NbMo2Se2Te4 (P3m1)

This crystal was built from WMo2Se2Te4 (P3m1) by replacing W by Nb.

Method
VASP relaxed the cell in r2SCAN+rVV10, with PBE PAW potentials (Se, Nb_sv, Mo_sv, Te), a 450 eV cutoff, Gaussian smearing of 0.1 eV. A copy was also relaxed with rev-vdW-DF2 (VASP), LDA (GPAW) and BEEF-vdW (VASP).

Computing times, on virtual CPUs of a shared Intel Xeon server
Method | k-points | One run
r2SCAN+rVV10 (VASP) | 11×11×2 | not given
rev-vdW-DF2 (VASP) | 11×11×2 | not given
LDA (GPAW) | 11×11×2 | 2.7 min on 2 CPUs
BEEF-vdW (VASP) | 11×11×2 | not given
One run is the wall time to compute the 9-atom cell from scratch, at fixed geometry with those k-points, plus any analysis of its bands, orbitals and charges, which differs between methods.

BEEF-vdW is a GGA with nonlocal correlation for dispersion forces, fitted with surface chemistry in mind. The density of states is a broadened average over interpolated bands, and can be 20% or more from the value at the Fermi level itself.

Structure
The crystal is trigonal (P3m1). Its primitive cell in extended XYZ format, in Å:
9
Lattice="3.5163 0 0 -1.7582 3.0452 0 0 0 21.208" pbc="T T T"
Se 0 2.03 1.649
Se 0 2.03 19.564
Mo 0 0 7.364
Mo 0 2.03 14.454
Te 0 0 12.649
Te 0 0 16.265
Te 0 2.03 5.555
Te 0 2.03 9.17
Nb 0 0 0.004

Properties
Method | Formation energy (eV/atom) | Volume per atom (Å³) | Density of states at E_F (states/eV per atom)
r2SCAN+rVV10 | −0.521 | 25.23 | 0.49
rev-vdW-DF2 | −0.452 | 24.81 | 0.54
LDA | −0.502 | 23.31 | 0.44
BEEF-vdW | −0.429 | 26.40 | 0.56

It has no band gap in r2SCAN+rVV10, and the states at the Fermi level are mainly Nb d and Mo d. The hybrid HSE06 in the program VASP has no result, as it failed a test of convergence.